Relaxed structures: SnGe7SeTe7

One point defect at a time was put into SnGe7SeTe7: Ge vacancy (site 6 of 7); Te vacancy (site 2 of 7); Se-on-Te antisite (site 6 of 7). The perfect cell has 32 atoms. Its lattice was held, and the atoms relaxed.

SnGe7SeTe7 (P1), relaxed in PBEsol:
32
Lattice="-7.0886 2.0838 -0.045 0 8.3351 0 2.4863 -4.1675 -14.2374" pbc="T T T"
Te 0.611 -2.07 -13.329
Te 0.611 2.097 -13.329
Ge -1.599 -0.017 -12.441
Ge -1.599 4.151 -12.441
Se -3.076 2.094 -11.56
Se -3.076 6.262 -11.56
Ge 1.865 -2.098 -10.794
Ge 1.865 2.07 -10.794
Te 0.169 0.005 -9.916
Te 0.169 4.172 -9.916
Ge -2.037 2.077 -9.154
Ge -2.037 6.244 -9.154
Te -3.641 0.008 -8.093
Te -3.641 4.176 -8.093
Sn 1.204 -0.006 -7.124
Sn 1.204 4.162 -7.124
Te -0.695 2.09 -6.14
Te -0.695 6.258 -6.14
Ge -2.749 -0.008 -5.357
Ge -2.749 4.159 -5.357
Te -4.442 2.095 -4.37
Te -4.442 6.263 -4.37
Ge 0.452 2.077 -3.548
Ge 0.452 6.244 -3.548
Te -1.239 0.011 -2.606
Te -1.239 4.179 -2.606
Ge -3.415 2.074 -1.749
Ge -3.415 6.242 -1.749
Te -5.105 4.176 -0.856
Te -5.105 8.344 -0.856
Ge -0.189 4.162 -0.013
Ge -0.189 8.329 -0.013

A neutral Ge vacancy (site 6 of 7) in SnGe7SeTe7 (P1), 32-atom cell, relaxed in PBEsol:
31
Lattice="-7.0886 2.0838 -0.045 0 8.3351 0 2.4863 -4.1675 -14.2374" pbc="T T T"
Ge 2.351 4.169 -14.195
Te 0.6 -2.087 -13.312
Te 0.623 2.088 -13.327
Ge -1.625 4.24 -12.556
Ge -1.659 -0.064 -12.465
Se -3.168 6.268 -11.661
Se -3.111 2.055 -11.58
Ge -5.182 -0.001 -10.834
Ge -5.207 4.189 -10.811
Te 0.141 0.012 -9.947
Te 0.146 4.157 -9.933
Ge -2.057 2.082 -9.179
Ge -1.944 6.246 -8.877
Te -3.664 -0.001 -8.06
Te -3.685 4.154 -8.066
Sn 1.169 -0.017 -7.111
Sn 1.182 4.175 -7.133
Te -0.735 6.244 -6.27
Te -0.681 2.078 -6.162
Ge -2.735 0.001 -5.259
Ge -2.795 4.169 -5.252
Te -4.465 2.071 -4.372
Te -4.478 6.253 -4.375
Ge 0.41 2.081 -3.476
Te -1.248 -0.018 -2.616
Te -1.258 4.172 -2.616
Ge -3.085 2.077 -1.853
Ge -3.425 6.275 -1.705
Te -5.102 4.154 -0.911
Te -5.139 8.348 -0.905
Ge -0.091 4.201 -0.064

A neutral Se-on-Te antisite (site 6 of 7) in SnGe7SeTe7 (P1), 32-atom cell, relaxed in PBEsol:
32
Lattice="-7.0886 2.0838 -0.045 0 8.3351 0 2.4863 -4.1675 -14.2374" pbc="T T T"
Te 0.682 -2.076 -13.348
Te 0.635 2.095 -13.334
Ge -1.608 4.136 -12.56
Ge -1.597 0.007 -12.449
Se -3.07 2.096 -11.583
Se -3.066 6.263 -11.591
Ge 1.88 -2.104 -10.787
Ge 1.858 2.077 -10.791
Te 0.176 0 -9.914
Te 0.157 4.176 -9.939
Ge -2.036 2.082 -9.166
Ge -2.045 6.241 -9.186
Te -3.636 0.006 -8.091
Te -3.638 4.178 -8.095
Sn 1.204 -0.006 -7.113
Sn 1.198 4.164 -7.132
Te -0.705 2.094 -6.138
Te -0.689 6.254 -6.102
Ge -2.761 -0.001 -5.341
Ge -2.765 4.152 -5.336
Te -4.456 6.269 -4.354
Te -4.455 2.086 -4.349
Ge 0.424 2.102 -3.538
Ge 0.438 6.222 -3.53
Te -1.245 0.011 -2.6
Te -1.289 4.179 -2.593
Ge -3.475 1.962 -1.702
Ge -3.472 6.349 -1.702
Te -5.096 4.176 -0.857
Se -5.024 8.341 -0.828
Ge -0.155 4.164 -0.035
Ge -0.138 8.326 -0.02
